Monoclinic Ba2Y2Ag2SeS5 from first principles

Ba2Y2Ag2SeS5 was built from SrLaAgSe3 (C2/m) by replacing 83.3% of the Se by S in an ordered pattern, then replacing Sr by Ba, then replacing La by Y.

Method
Structure relaxed by r2SCAN in our DFT code. Also run on that structure: the hybrid HSE06 (our DFT code). Relaxed separately: PBEsol (our DFT code) and the machine-learned potential MACE-MPA-0.

Computing times, on virtual CPUs of a shared AMD EPYC server
Method | k-points | One run
r2SCAN (our DFT code) | 6×3×6 | 2.8 min on 1 CPU
PBEsol (our DFT code) | 6×3×6 | 91 s on 1 CPU
r2SCAN+SOC (our DFT code) | 6×3×6 | 3.4 min on 2 CPUs
TM (VASP) | 6×3×6 | not given
HSE06 (our DFT code) | 3×2×3 | 2.1 min on 1 CPU
DD-RSH-CAM (our DFT code) | 3×2×3 | 2.3 min on 1 CPU
MACE-MPA-0 | n/a | under 1 s on 1 CPU
One run is the wall time to compute the 12-atom cell from scratch, at fixed geometry with those k-points, plus any analysis of its bands, orbitals and charges, which differs between methods. One run of DD-RSH-CAM (our DFT code) leaves out the run for its permittivity.

The formation energy's elemental references include the S8 molecule.

Properties
Band gap (eV): r2SCAN gives 1.36, HSE06 gives 1.96, PBEsol gives 0.87
Formation energy (eV/atom): r2SCAN gives −1.886, PBEsol gives −1.652, MACE-MPA-0 gives −1.599
Volume per atom (Å³): r2SCAN gives 25.26, PBEsol gives 24.14, MACE-MPA-0 gives 25.62
Bulk modulus (GPa): PBEsol gives 61, MACE-MPA-0 gives 52
Harmonic-mean electron mass (m_e): r2SCAN gives 0.464, PBEsol gives 0.427
Harmonic-mean hole mass (m_e): PBEsol gives 0.47
Long-wavelength refractive index: r2SCAN gives 2.47

In r2SCAN the valence edge is mainly S p and Ag d.

Stability
At 0 K, r2SCAN finds a vibration that is very soft or unstable.

Structure
The crystal is monoclinic (Cm). Its primitive cell in extended XYZ format, in Å:
12
Lattice="0 4.0914 0 -1.9744 0 8.428 8.7916 -2.0457 -0.0089" pbc="T T T"
S 6.81 2.046 8.391
S -0.989 2.046 4.263
S 4.477 2.046 5.311
S 1.522 0 6.771
S 5.342 2.046 1.688
Se 2.27 0 3.047
Ba 4.582 0 7.835
Ba 2.238 2.046 0.512
Ag -1.118 0 5.977
Ag 7.926 2.046 2.442
Y 5.133 0 3.543
Y 1.723 2.046 4.951

Ag has 4 S at 2.57 to 2.76 Å.